Relaxed structures: CoCu

Films of CoCu with (10-10) faces were cut to different thicknesses. Each has the bulk's composition, and bare surfaces. The in-plane lattice was held at the bulk's, and all atoms relaxed.

CoCu (P-3m1), spin-polarized, relaxed in PBEsol (VASP):
{"group": "P-3m1", "cell": {"a": 2.478, "c": 8.174}, "sites": [["Co", "2d", "1/3", "2/3", 0.6165], ["Cu", "2d", "1/3", "2/3", 0.1283]]}

The (10-10) surface of CoCu (P-3m1), 4.3 Å film, spin-polarized, relaxed in PBEsol (VASP):
8
Lattice="2.4778 0 0 0 8.1728 0 0 0 15.8613" pbc="T T F"
Co 1.239 3.136 6.632
Cu 1.239 7.093 6.591
Cu 0 1.017 7.088
Co 0 5.053 7.225
Co 0 3.12 8.636
Cu 0 7.155 8.773
Co 1.239 5.036 9.229
Cu 1.239 1.079 9.27

The (10-10) surface of CoCu (P-3m1), 6.4 Å film, spin-polarized, relaxed in PBEsol (VASP):
12
Lattice="2.4778 0 0 0 8.1728 0 0 0 18.0072" pbc="T T F"
Co 1.239 3.124 6.634
Cu 1.239 7.082 6.566
Cu 0 1.015 7.123
Co 0 5.031 7.226
Co 0 3.13 8.656
Cu 0 7.128 8.687
Cu 1.239 1.045 9.32
Co 1.239 5.043 9.351
Co 1.239 3.142 10.781
Cu 1.239 7.158 10.884
Cu 0 1.091 11.441
Co 0 5.049 11.374

The (10-10) surface of CoCu (P-3m1), 8.6 Å film, spin-polarized, relaxed in PBEsol (VASP):
16
Lattice="2.4778 0 0 0 8.1728 0 0 0 20.1532" pbc="T T F"
Cu 1.239 7.073 6.534
Co 1.239 3.124 6.646
Cu 0 1.011 7.118
Co 0 5.029 7.242
Co 0 3.123 8.663
Cu 0 7.132 8.655
Cu 1.239 1.047 9.34
Co 1.239 5.035 9.353
Co 1.239 3.137 10.8
Cu 1.239 7.126 10.813
Cu 0 1.04 11.498
Co 0 5.05 11.49
Co 0 3.144 12.912
Cu 0 7.161 13.035
Co 1.239 5.049 13.507
Cu 1.239 1.099 13.619
